Computed properties of Mg2Zr2Cd (I4/mmm)

Mg2Zr2Cd was built from Mg2Zr2Zn (I4/mmm) by replacing Zn by Cd.

How was it computed?
We optimised the atoms and lattice with plane-wave r2SCAN in our DFT code, keeping the symmetry. For comparison we relaxed it with the hybrid HSE06 (our DFT code), PBEsol (our DFT code) and the machine-learned potential MACE-MPA-0.

Computing times, on virtual CPUs of a shared AMD EPYC server
Method | k-points | One run
r2SCAN (our DFT code) | 13×13×13 | 86 s on 1 CPU
PBEsol (our DFT code) | 13×13×13 | 60 s on 1 CPU
r2SCAN+rVV10+SOC (our DFT code) | 13×13×13 | 1.6 min on 2 CPUs
rMS-RPBEl (VASP) | 13×13×13 | not given
HSE06 (our DFT code) | 11×11×11 | 34 s on 16 CPUs
MACE-MPA-0 | n/a | under 1 s on 1 CPU
One run is the wall time to compute the 5-atom cell from scratch, at fixed geometry with those k-points, plus any analysis of its bands, orbitals and charges, which differs between methods.

HSE06 tends to make a metal's bands too wide and its moments too large, so a GGA is often nearer to measurement. The density of states is a broadened average over interpolated bands, and can be 20% or more from the value at the Fermi level itself.

Where are the atoms?
The crystal is tetragonal (I4/mmm). Its primitive cell in fractional coordinates:
a, b, c = 3.179, 3.179, 11.059 Å; α, β, γ = 98.26°, 81.74°, 90°
Mg 0.2001 0.7999 0.5998
Mg 0.7999 0.2001 0.4002
Cd 0 0 0
Zr 0.4018 0.5982 0.1965
Zr 0.5982 0.4018 0.8035

What is known of its stability?
At 0 K, r2SCAN finds no imaginary vibration at the zone centre, though PBEsol finds almost no stiffness against one strain.

What does the calculation predict?
Property | r2SCAN | HSE06 | PBEsol | MACE-MPA-0
Formation energy (eV/atom) | −0.045 | −0.019 | −0.043 | −0.037
Volume per atom (Å³) | 21.88 | 21.91 | 21.28 | 21.88
Bulk modulus (GPa) | n/a | n/a | n/a | 62
Density of states at E_F (states/eV per atom) | 0.84 | 0.70 | 0.91 | n/a
Highest phonon at Γ (cm⁻¹) | 263 | 252 | 257 | 218

It has no band gap in r2SCAN, and the states at the Fermi level are mainly Zr d. It has none in HSE06 either.